Relaxed structures: Re2Ru3Pd3

In Re2Ru3Pd3, one Ru atom in 12 (next to 5 Pd, 3 Re and 4 Ru) was replaced by Fe or Au. All runs used one cell of 32 atoms, in which the atoms and the lattice relaxed.

Re2Ru3Pd3 (P-1), relaxed in PBE:
{"group": "P-1", "cell": {"a": 2.737, "b": 4.77, "c": 9.074, "alpha": 94.64, "beta": 98.67, "gamma": 90.0}, "sites": [["Pd", "1d", 0.5, 0, 0], ["Pd", "2i", 0.127, 0.8747, 0.2539], ["Re", "2i", 0.2484, 0.2608, 0.4969], ["Ru", "1c", 0, 0.5, 0], ["Ru", "2i", 0.3721, 0.6173, 0.7444]]}

Fe substituting for Ru (next to 5 Pd, 3 Re and 4 Ru) in Re2Ru3Pd3 (P-1), 1 in 12, spin-polarized, relaxed in PBE:
32
Lattice="-0.4034 5.4621 4.751 0.4039 5.462 -4.7509 -8.9604 -1.3659 -0.0185" pbc="T T T"
Pd -1.922 5.454 -4.146
Re -4.235 4.096 -3.533
Ru -6.417 2.732 -2.94
Ru -6.426 5.456 -2.94
Ru 0.187 2.745 -2.377
Ru 0.187 5.446 -2.379
Fe -2.104 4.097 -1.812
Ru -2.138 6.827 -1.825
Re -4.349 2.749 -1.248
Re -4.348 5.444 -1.25
Re -4.355 8.198 -1.241
Pd -6.631 1.37 -0.603
Pd -6.64 4.096 -0.604
Pd -6.629 6.822 -0.604
Pd 0 1.368 -0.003
Pd -0.016 4.096 -0.016
Pd 0 6.828 -0.003
Pd 0 9.557 0
Pd -2.321 2.733 0.581
Pd -2.32 5.459 0.581
Pd -2.326 8.201 0.606
Re -4.591 1.365 1.228
Re -4.608 4.097 1.219
Re -4.589 6.826 1.228
Ru -6.825 2.732 1.805
Ru -6.827 5.464 1.809
Ru -0.203 2.74 2.369
Ru -9.16 4.09 2.352
Ru -2.532 4.094 2.927
Ru -2.542 6.829 2.925
Re -4.759 5.458 3.511
Pd -7.04 4.097 4.144

Au substituting for Ru (next to 5 Pd, 3 Re and 4 Ru) in Re2Ru3Pd3 (P-1), 1 in 12, relaxed in PBE:
32
Lattice="-0.4092 5.4792 4.7587 0.4113 5.479 -4.7582 -9.0204 -1.3715 -0.0112" pbc="T T T"
Pd -1.925 5.488 -4.182
Re -4.308 4.115 -3.55
Ru -6.471 2.738 -2.92
Ru -6.471 5.465 -2.925
Ru -8.734 4.141 -2.428
Au -2.073 4.11 -1.799
Ru -2.176 6.922 -1.817
Re -4.434 2.729 -1.232
Re -4.443 5.493 -1.229
Re -4.395 8.22 -1.233
Pd -6.665 1.368 -0.587
Pd -6.678 4.11 -0.583
Pd -6.686 6.85 -0.597
Pd -0.006 1.381 -0.025
Pd -8.99 2.736 -0.009
Pd -0.005 6.838 -0.022
Pd -0.01 9.588 -0.013
Pd -2.34 2.724 0.615
Pd -2.344 5.494 0.615
Pd -2.335 8.205 0.58
Re -4.606 1.37 1.238
Re -4.626 4.097 1.221
Re -4.626 6.848 1.236
Ru -6.858 2.742 1.819
Ru -6.87 5.49 1.824
Ru -9.138 6.812 2.331
Ru -0.213 2.741 2.361
Ru -0.204 5.479 2.358
Ru -2.561 4.107 2.934
Ru -2.59 6.775 2.94
Re -4.802 5.475 3.522
Pd -7.099 4.108 4.156
